Relaxed structures: In6Se7

Biaxial strain was applied to In6Se7 in the (001) plane. Positive strain is tensile. The atoms and the rest of the lattice relaxed, so that the only stress is the imposed one.

In6Se7 (P21/m), +0.8% biaxial strain in the (001) plane, relaxed in r2SCAN (VASP):
{"group": "P2_1/m", "cell": {"a": 9.605, "b": 4.129, "c": 17.766, "beta": 101.1}, "sites": [["In", "2e", 0.0151, 0.75, 0.6038], ["In", "2e", 0.0777, 0.75, 0.129], ["In", "2e", 0.1777, 0.25, 0.8157], ["In", "2e", 0.3283, 0.75, 0.4684], ["In", "2e", 0.3542, 0.25, 0.0476], ["In", "2e", 0.4821, 0.75, 0.2751], ["Se", "2e", 0.1232, 0.75, 0.3444], ["Se", "2e", 0.1681, 0.75, 0.9968], ["Se", "2e", 0.1691, 0.25, 0.5337], ["Se", "2e", 0.2331, 0.75, 0.7289], ["Se", "2e", 0.2528, 0.25, 0.1825], ["Se", "2e", 0.4412, 0.25, 0.9079], ["Se", "2e", 0.4677, 0.25, 0.4076]]}

In6Se7 (P21/m), +0.8% biaxial strain in the (001) plane, relaxed in PBEsol (VASP):
{"group": "P2_1/m", "cell": {"a": 9.478, "b": 4.102, "c": 17.351, "beta": 100.73}, "sites": [["In", "2e", 0.013, 0.75, 0.607], ["In", "2e", 0.0633, 0.75, 0.1228], ["In", "2e", 0.1835, 0.25, 0.8112], ["In", "2e", 0.326, 0.75, 0.4683], ["In", "2e", 0.3514, 0.25, 0.0461], ["In", "2e", 0.4622, 0.75, 0.2706], ["Se", "2e", 0.1239, 0.75, 0.3373], ["Se", "2e", 0.1631, 0.75, 0.9895], ["Se", "2e", 0.1685, 0.25, 0.5325], ["Se", "2e", 0.2412, 0.25, 0.1808], ["Se", "2e", 0.2469, 0.75, 0.7241], ["Se", "2e", 0.4482, 0.25, 0.9059], ["Se", "2e", 0.4666, 0.25, 0.405]]}

In6Se7 (P21/m), +1.6% biaxial strain in the (001) plane, relaxed in r2SCAN (VASP):
{"group": "P2_1/m", "cell": {"a": 9.682, "b": 4.162, "c": 17.638, "beta": 101.31}, "sites": [["In", "2e", 0.0129, 0.75, 0.6042], ["In", "2e", 0.0819, 0.75, 0.1305], ["In", "2e", 0.1754, 0.25, 0.8171], ["In", "2e", 0.328, 0.75, 0.4694], ["In", "2e", 0.3549, 0.25, 0.0478], ["In", "2e", 0.4873, 0.75, 0.2761], ["Se", "2e", 0.1242, 0.75, 0.3446], ["Se", "2e", 0.1688, 0.25, 0.5344], ["Se", "2e", 0.1704, 0.75, 0.9971], ["Se", "2e", 0.229, 0.75, 0.7298], ["Se", "2e", 0.2555, 0.25, 0.1836], ["Se", "2e", 0.4402, 0.25, 0.9075], ["Se", "2e", 0.4661, 0.25, 0.4075]]}

In6Se7 (P21/m), +1.6% biaxial strain in the (001) plane, relaxed in PBEsol (VASP):
{"group": "P2_1/m", "cell": {"a": 9.553, "b": 4.135, "c": 17.219, "beta": 100.86}, "sites": [["In", "2e", 0.0101, 0.75, 0.6078], ["In", "2e", 0.0663, 0.75, 0.1241], ["In", "2e", 0.1826, 0.25, 0.8124], ["In", "2e", 0.3253, 0.75, 0.4699], ["In", "2e", 0.3514, 0.25, 0.046], ["In", "2e", 0.4643, 0.75, 0.2714], ["Se", "2e", 0.1259, 0.75, 0.3374], ["Se", "2e", 0.1646, 0.75, 0.9896], ["Se", "2e", 0.1679, 0.25, 0.5331], ["Se", "2e", 0.2429, 0.75, 0.7245], ["Se", "2e", 0.243, 0.25, 0.1816], ["Se", "2e", 0.448, 0.25, 0.9055], ["Se", "2e", 0.4643, 0.25, 0.405]]}

In6Se7 (P21/m), +2.4% biaxial strain in the (001) plane, relaxed in r2SCAN (VASP):
{"group": "P2_1/m", "cell": {"a": 9.758, "b": 4.195, "c": 17.509, "beta": 101.49}, "sites": [["In", "2e", 0.0102, 0.75, 0.6049], ["In", "2e", 0.0851, 0.75, 0.1316], ["In", "2e", 0.1734, 0.25, 0.8183], ["In", "2e", 0.3275, 0.75, 0.4707], ["In", "2e", 0.3557, 0.25, 0.0479], ["In", "2e", 0.4906, 0.75, 0.2772], ["Se", "2e", 0.1258, 0.75, 0.3446], ["Se", "2e", 0.1685, 0.25, 0.5348], ["Se", "2e", 0.1727, 0.75, 0.9971], ["Se", "2e", 0.2251, 0.75, 0.7304], ["Se", "2e", 0.2575, 0.25, 0.1843], ["Se", "2e", 0.4392, 0.25, 0.907], ["Se", "2e", 0.4646, 0.25, 0.4073]]}

In6Se7 (P21/m), +2.4% biaxial strain in the (001) plane, relaxed in PBEsol (VASP):
{"group": "P2_1/m", "cell": {"a": 9.628, "b": 4.167, "c": 17.094, "beta": 100.99}, "sites": [["In", "2e", 0.007, 0.75, 0.6087], ["In", "2e", 0.0703, 0.75, 0.1258], ["In", "2e", 0.1813, 0.25, 0.814], ["In", "2e", 0.3245, 0.75, 0.4716], ["In", "2e", 0.3517, 0.25, 0.046], ["In", "2e", 0.4671, 0.75, 0.2726], ["Se", "2e", 0.1282, 0.75, 0.3375], ["Se", "2e", 0.1666, 0.75, 0.9899], ["Se", "2e", 0.1673, 0.25, 0.5336], ["Se", "2e", 0.2384, 0.75, 0.7252], ["Se", "2e", 0.2454, 0.25, 0.1826], ["Se", "2e", 0.4474, 0.25, 0.905], ["Se", "2e", 0.4625, 0.25, 0.4051]]}

In6Se7 (P21/m), +2.4% biaxial strain in the (001) plane, other dimensions held, relaxed in r2SCAN (VASP):
{"group": "P2_1/m", "cell": {"a": 9.758, "b": 4.195, "c": 17.91, "beta": 101.13}, "sites": [["In", "2e", 0.0147, 0.75, 0.6014], ["In", "2e", 0.0879, 0.75, 0.1325], ["In", "2e", 0.1727, 0.25, 0.8186], ["In", "2e", 0.3306, 0.75, 0.4682], ["In", "2e", 0.3568, 0.25, 0.0485], ["In", "2e", 0.4966, 0.75, 0.2768], ["Se", "2e", 0.1238, 0.75, 0.3487], ["Se", "2e", 0.1683, 0.25, 0.5352], ["Se", "2e", 0.1744, 0.75, 0.0005], ["Se", "2e", 0.2223, 0.75, 0.7315], ["Se", "2e", 0.2598, 0.25, 0.1837], ["Se", "2e", 0.4369, 0.25, 0.9083], ["Se", "2e", 0.469, 0.25, 0.4089]]}

In6Se7 (P21/m), +2.4% biaxial strain in the (001) plane, other dimensions held, relaxed in PBEsol (VASP):
{"group": "P2_1/m", "cell": {"a": 9.628, "b": 4.167, "c": 17.494, "beta": 100.82}, "sites": [["In", "2e", 0.0101, 0.75, 0.6068], ["In", "2e", 0.0702, 0.75, 0.126], ["In", "2e", 0.1822, 0.25, 0.814], ["In", "2e", 0.3257, 0.75, 0.4705], ["In", "2e", 0.3517, 0.25, 0.0461], ["In", "2e", 0.4651, 0.75, 0.2733], ["Se", "2e", 0.1269, 0.75, 0.3407], ["Se", "2e", 0.1667, 0.25, 0.5326], ["Se", "2e", 0.1668, 0.75, 0.9929], ["Se", "2e", 0.237, 0.75, 0.726], ["Se", "2e", 0.2456, 0.25, 0.1811], ["Se", "2e", 0.4458, 0.25, 0.9067], ["Se", "2e", 0.4645, 0.25, 0.4067]]}
